Relaxed structures: Sn5Se5S

Films of Sn5Se5S were cut with (010) or (100) faces. Each has the bulk's composition, and bare surfaces. Indices refer to the conventional cell of the ordered crystal (C2/m). The in-plane lattice was held at the bulk's, and all atoms relaxed.

The (010) surface of Sn5Se5S (C2/m), 8.7 Å film, relaxed in r2SCAN:
33
Lattice="13.0073 0.0066 0 -2.5949 7.8511 0 0 0 18.7668" pbc="T T F"
Se -1.297 3.926 6.04
Se 3.654 1.419 6.385
Se 6.759 6.438 6.385
Sn 10.461 1.298 6.53
Se 7.893 2.691 6.498
Se 2.519 5.167 6.498
Sn -0.048 6.56 6.53
Sn 1.267 2.749 6.619
Sn 5.206 3.929 6.631
Sn 9.146 5.108 6.619
S 0 0 6.799
Sn 0 0 9.383
Se 6.504 0.003 9.383
Sn 3.904 1.267 9.383
Se 10.503 1.318 9.383
Sn 7.75 2.509 9.383
Se 1.131 2.582 9.383
S 5.206 3.929 9.383
Sn 2.662 5.349 9.383
Se 9.282 5.276 9.383
Se -0.09 6.54 9.383
Sn 6.508 6.591 9.383
S 0 0 11.968
Sn 1.267 2.749 12.147
Sn 5.206 3.929 12.136
Sn 9.146 5.108 12.147
Sn 10.461 1.298 12.237
Sn -0.048 6.56 12.237
Se 7.893 2.691 12.268
Se 2.519 5.167 12.268
Se 3.654 1.419 12.382
Se 6.759 6.438 12.382
Se -1.297 3.926 12.727

The (010) surface of Sn5Se5S (C2/m), 8.7 Å film, relaxed in PBEsol:
33
Lattice="12.8579 -0.0028 0 -2.5707 7.7732 0 0 0 18.7668" pbc="T T F"
Se -1.285 3.887 6.046
Se 3.668 1.359 6.418
Se 6.619 6.411 6.418
Se 7.8 2.672 6.517
Se 2.488 5.099 6.517
Sn 10.355 1.284 6.56
Sn 1.244 2.66 6.623
Sn 9.043 5.11 6.623
Sn -0.067 6.486 6.56
S 0 0 6.686
Sn 5.144 3.885 6.664
Sn 0 0 9.383
Se 6.429 -0.001 9.383
Sn 3.872 1.245 9.383
Se 10.321 1.326 9.383
Sn 7.671 2.518 9.383
Se 1.178 2.621 9.383
S 5.144 3.885 9.383
Se 9.109 5.15 9.383
Sn 2.616 5.252 9.383
Se -0.034 6.444 9.383
Sn 6.415 6.526 9.383
S 0 0 12.081
Sn 1.244 2.66 12.144
Sn 5.144 3.885 12.103
Sn 9.043 5.11 12.144
Sn 10.355 1.284 12.207
Se 7.8 2.672 12.25
Se 2.488 5.099 12.25
Sn -0.067 6.486 12.207
Se 3.668 1.359 12.349
Se 6.619 6.411 12.349
Se -1.285 3.887 12.721

The (100) surface of Sn5Se5S (C2/m), 12.2 Å film, relaxed in r2SCAN:
22
Lattice="5.809 0 0 0 8.2688 0 0 0 23.3051" pbc="T T F"
Se 2.905 4.033 6.203
Se 2.905 8.117 6.242
Sn 0 0.025 6.665
Sn 0 3.902 6.656
Sn 2.905 6.053 7.827
S 0 6.094 8.219
Se 0 1.967 8.556
Se 2.905 4.191 10.583
Se 2.905 8.211 10.673
Sn 0 0.04 10.769
Sn 0 4.095 10.767
Sn 2.905 1.984 12.537
Sn 2.905 6.197 12.539
Se 0 2.082 12.632
Se 0 6.101 12.722
Se 2.905 0.056 14.749
S 2.905 4.198 15.086
Sn 0 4.239 15.478
Sn 2.905 1.999 16.64
Sn 2.905 6.39 16.649
Se 0 2.175 17.063
Se 0 6.26 17.103

The (100) surface of Sn5Se5S (C2/m), 12.2 Å film, relaxed in PBEsol:
22
Lattice="5.7617 0 0 0 8.1873 0 0 0 23.3051" pbc="T T F"
Se 2.881 4.043 6.399
Se 2.881 8.088 6.368
Sn 0 0.053 6.794
Sn 0 3.93 6.818
Sn 2.881 6.076 8.042
S 0 6.099 8.419
Se 0 1.98 8.696
Se 2.881 4.132 10.548
Se 2.881 8.1 10.582
Sn 0 0.018 10.823
Sn 0 4.066 10.793
Sn 2.881 1.985 12.483
Sn 2.881 6.125 12.512
Se 0 2.09 12.723
Se 0 6.058 12.757
Se 2.881 0.023 14.609
S 2.881 4.091 14.887
Sn 0 4.114 15.263
Sn 2.881 1.95 16.512
Sn 2.881 6.261 16.487
Se 0 2.103 16.937
Se 0 6.148 16.906
